Crystal record: Hf3ZrSi4Se4 (I4mm)

This crystal was derived from ZrSiTe (P4/nmm) by replacing Te by Se, then replacing 75% of the Zr by Hf in an ordered pattern.

We optimised the atoms and lattice with plane-wave PBEsol in VASP, keeping the symmetry. For comparison we relaxed it with the machine-learned potential PET-OMAD-S+D3(BJ).

Computing times, on virtual CPUs of a shared server
Method | k-points | One run
PBEsol (VASP) | 5×5×5 | 2.4 min on 1 CPU
PET-OMAD-S+D3(BJ) | n/a | under 1 s on 1 CPU
One run is the wall time to compute the 12-atom cell from scratch, at fixed geometry with those k-points, plus any analysis of its bands, orbitals and charges, which differs between methods.

The crystal is tetragonal (I4mm). Its primitive cell in extended XYZ format, in Å:
12
Lattice="-3.5555 3.5555 0 -3.5555 -3.5555 0 3.5555 0 8.4502" pbc="T T T"
Si -1.778 -1.78 4.218
Si -1.778 1.78 4.218
Si 0.002 0 4.218
Si -3.558 0 4.218
Hf -3.556 -1.778 2.1
Hf -3.556 1.778 2.1
Hf 1.778 0 6.348
Zr -1.778 0 6.354
Se -5.333 0 1.062
Se -1.778 0 1.052
Se 0 1.778 7.406
Se 0 -1.778 7.406

Property | Method and value
Formation energy (eV/atom) | PBEsol gives −1.106, PET-OMAD-S+D3(BJ) gives −1.195
Volume per atom (Å³) | PBEsol gives 17.80, PET-OMAD-S+D3(BJ) gives 17.05
Bulk modulus (GPa) | PET-OMAD-S+D3(BJ) gives 128

It has no band gap in PBEsol.

At 0 K, PET-OMAD-S+D3(BJ) finds no imaginary vibration in a supercell of 48 atoms.